Relaxed structures: Ta2N

Films of Ta2N with (10-10) faces were cut to different thicknesses. Each has the bulk's composition, and bare surfaces. The in-plane lattice was held at the bulk's, and all atoms relaxed.

Ta2N (P-31m), relaxed in PBEsol:
{"group": "P-31m", "cell": {"a": 5.261, "c": 4.917}, "sites": [["N", "1a", 0, 0, 0], ["N", "2d", "1/3", "2/3", 0.5], ["Ta", "6k", 0, 0.3333, 0.7528]]}

The (10-10) surface of Ta2N (P-31m), 4.6 Å film, relaxed in PBEsol:
9
Lattice="5.261 0 0 0 4.9174 0 0 0 16.0375" pbc="T T F"
N 0 2.459 6.54
Ta 3.578 1.385 6.7
Ta 1.683 3.532 6.7
N 2.631 0 8.019
Ta 0.871 1.153 8.019
Ta 4.39 3.764 8.019
Ta 3.578 1.385 9.337
Ta 1.683 3.532 9.337
N 0 2.459 9.498

The (10-10) surface of Ta2N (P-31m), 9.1 Å film, relaxed in PBEsol:
18
Lattice="5.261 0 0 0 4.9174 0 0 0 20.5936" pbc="T T F"
N 0 2.459 6.499
Ta 3.581 1.39 6.662
Ta 1.68 3.528 6.662
N 2.631 0 7.951
Ta 0.876 1.212 7.998
Ta 4.385 3.706 7.998
Ta 3.492 1.221 9.519
N 0 2.459 9.547
Ta 1.769 3.696 9.519
N 2.631 2.459 11.046
Ta 0.861 1.221 11.074
Ta 4.4 3.696 11.074
N 0 0 12.642
Ta 3.506 1.212 12.595
Ta 1.755 3.706 12.595
Ta 0.95 1.39 13.931
Ta 4.311 3.528 13.931
N 2.631 2.459 14.095

The (10-10) surface of Ta2N (P-31m), 13.7 Å film, relaxed in PBEsol:
27
Lattice="5.261 0 0 0 4.9174 0 0 0 25.1498" pbc="T T F"
N 0 2.459 6.506
Ta 3.582 1.388 6.654
Ta 1.679 3.529 6.654
N 2.631 0 7.951
Ta 0.886 1.209 7.987
Ta 4.375 3.708 7.987
Ta 3.498 1.219 9.517
N 0 2.459 9.544
Ta 1.763 3.698 9.517
Ta 0.875 1.215 11.053
N 2.631 2.459 11.053
Ta 4.386 3.702 11.053
N 0 0 12.575
Ta 3.512 1.221 12.575
Ta 1.749 3.696 12.575
Ta 0.875 1.215 14.097
N 2.631 2.459 14.096
Ta 4.386 3.702 14.097
Ta 3.498 1.219 15.633
N 0 2.459 15.605
Ta 1.763 3.698 15.633
N 2.631 0 17.198
Ta 0.886 1.209 17.163
Ta 4.375 3.708 17.163
Ta 3.582 1.388 18.496
Ta 1.679 3.529 18.496
N 0 2.459 18.644

The (10-10) surface of Ta2N (P-31m), 18.2 Å film, relaxed in PBEsol:
36
Lattice="5.261 0 0 0 4.9174 0 0 0 29.706" pbc="T T F"
N 0 2.459 6.506
Ta 3.582 1.387 6.652
Ta 1.679 3.53 6.652
N 2.631 0 7.951
Ta 0.888 1.21 7.984
Ta 4.373 3.708 7.984
Ta 3.5 1.22 9.514
N 0 2.459 9.543
Ta 1.761 3.698 9.514
Ta 0.875 1.215 11.048
Ta 4.386 3.702 11.048
N 2.631 2.459 11.053
N 0 0 12.575
Ta 3.514 1.22 12.57
Ta 1.747 3.698 12.57
Ta 0.879 1.213 14.093
N 2.631 2.459 14.096
Ta 4.382 3.704 14.093
Ta 3.51 1.213 15.613
N 0 2.459 15.61
Ta 1.751 3.704 15.613
N 2.631 0 17.131
Ta 0.884 1.22 17.136
Ta 4.377 3.698 17.136
Ta 3.506 1.215 18.658
N 0 2.459 18.653
Ta 1.755 3.702 18.658
Ta 0.869 1.22 20.192
N 2.631 2.459 20.163
Ta 4.392 3.698 20.192
Ta 3.518 1.21 21.722
Ta 1.743 3.708 21.722
N 0 0 21.755
Ta 0.952 1.387 23.054
Ta 4.309 3.53 23.054
N 2.631 2.459 23.2
